Relaxed structures: InVTe4

In InVTe4, the spins of the V atoms were started parallel, alternating in sign from one plane of V to the next, or absent. The atoms, the lattice and the sizes of the moments relaxed in each state.

InVTe4 (P-6m2), spins ferromagnetic, relaxed in PBE+D3(BJ) (VASP):
{"group": "P-6m2", "cell": {"a": 3.822, "c": 12.745}, "sites": [["In", "1b", 0, 0, 0.5], ["Te", "2g", 0, 0, 0.1274], ["Te", "2i", "2/3", "1/3", 0.3451], ["V", "1e", "2/3", "1/3", 0]]}

InVTe4 (P-6m2), spins alternating (0001) planes, relaxed in PBE+D3(BJ) (VASP):
{"group": "P-6m2", "cell": {"a": 3.583, "c": 14.255}, "sites": [["In", "1f", "2/3", "1/3", 0.5], ["Te", "2g", 0, 0, 0.3431], ["Te", "2i", "2/3", "1/3", 0.1211], ["V", "1a", 0, 0, 0]]}

InVTe4 (started in P-6m2), spins alternating (10-10) planes, relaxed in PBE+D3(BJ) (VASP):
{"group": "Pmm2", "cell": {"a": 3.746, "b": 12.815, "c": 6.628}, "sites": [["In", "1b", 0, 0.5, 0.6676], ["In", "1d", 0.5, 0.5, 0.1676], ["Te", "2g", 0, 0.1265, 0.6684], ["Te", "2g", 0, 0.3442, 0.9971], ["Te", "2h", 0.5, 0.1265, 0.1685], ["Te", "2h", 0.5, 0.3441, 0.4972], ["V", "1a", 0, 0, 0.0012], ["V", "1c", 0.5, 0, 0.5012]]}

InVTe4 (P-6m2), no spin, relaxed in PBE+D3(BJ) (VASP):
{"group": "P-6m2", "cell": {"a": 3.751, "c": 12.932}, "sites": [["In", "1b", 0, 0, 0.5], ["Te", "2g", 0, 0, 0.1255], ["Te", "2i", "2/3", "1/3", 0.3437], ["V", "1e", "2/3", "1/3", 0]]}
